Relaxed structures: CdHgSSe

In strained CdHgSSe, one Hg atom in 7 was replaced by Al, Sb or Bi. All runs used one cell of 28 atoms, in which the atoms and the lattice normal to the strained plane relaxed.

CdHgSSe (R3m), under -3% of biaxial strain in the (0001) plane (on the ordered crystal's own axes), relaxed in PBEsol (VASP):
{"group": "R3m", "cell": {"a": 4.11, "c": 21.307}, "sites": [["Cd", "3a", 0, 0, 0.4947], ["Hg", "3a", 0, 0, 0.0009], ["S", "3a", 0, 0, 0.377], ["Se", "3a", 0, 0, 0.8774]]}

Al substituting for Hg in CdHgSSe (R3m), under -3% of biaxial strain in the (0001) plane (on the ordered crystal's own axes), 1 in 7, relaxed in PBEsol (VASP):
{"group": "R3", "cell": {"a": 10.874, "c": 21.179}, "sites": [["Al", "3a", 0, 0, 0.0045], ["Cd", "3a", 0, 0, 0.4938], ["Cd", "9b", 0.0478, 0.231, 0.1588], ["Cd", "9b", 0.1469, 0.7162, 0.4979], ["Hg", "9b", 0.0536, 0.2389, 0.6657], ["Hg", "9b", 0.1379, 0.7106, 0.0025], ["S", "3a", 0, 0, 0.3755], ["S", "9b", 0.0426, 0.2161, 0.0388], ["S", "9b", 0.1498, 0.719, 0.3794], ["Se", "3a", 0, 0, 0.8897], ["Se", "9b", 0.0411, 0.2376, 0.5415], ["Se", "9b", 0.1426, 0.7164, 0.8775]]}

Sb substituting for Hg in CdHgSSe (R3m), under -3% of biaxial strain in the (0001) plane (on the ordered crystal's own axes), 1 in 7, relaxed in PBEsol (VASP):
{"group": "R3", "cell": {"a": 10.874, "c": 21.832}, "sites": [["Cd", "3a", 0, 0, 0.4945], ["Cd", "9b", 0.0499, 0.237, 0.1691], ["Cd", "9b", 0.1446, 0.7171, 0.4876], ["Hg", "9b", 0.0527, 0.236, 0.6651], ["Hg", "9b", 0.1493, 0.7209, 0.9998], ["S", "3a", 0, 0, 0.3782], ["S", "9b", 0.0431, 0.2328, 0.0515], ["S", "9b", 0.1424, 0.7207, 0.3734], ["Sb", "3a", 0, 0, 0.0043], ["Se", "3a", 0, 0, 0.8656], ["Se", "9b", 0.0522, 0.2399, 0.5437], ["Se", "9b", 0.1378, 0.7189, 0.8789]]}

Bi substituting for Hg in CdHgSSe (R3m), under -3% of biaxial strain in the (0001) plane (on the ordered crystal's own axes), 1 in 7, relaxed in PBEsol (VASP):
{"group": "R3", "cell": {"a": 10.874, "c": 21.804}, "sites": [["Bi", "3a", 0, 0, 0.0021], ["Cd", "3a", 0, 0, 0.4942], ["Cd", "9b", 0.0497, 0.2383, 0.1666], ["Cd", "9b", 0.1418, 0.7173, 0.4898], ["Hg", "9b", 0.0501, 0.2343, 0.6657], ["Hg", "9b", 0.1459, 0.7141, 0.9992], ["S", "3a", 0, 0, 0.3783], ["S", "9b", 0.0475, 0.2444, 0.0498], ["S", "9b", 0.1424, 0.7178, 0.3753], ["Se", "3a", 0, 0, 0.8675], ["Se", "9b", 0.0504, 0.2384, 0.5445], ["Se", "9b", 0.1402, 0.7176, 0.8784]]}
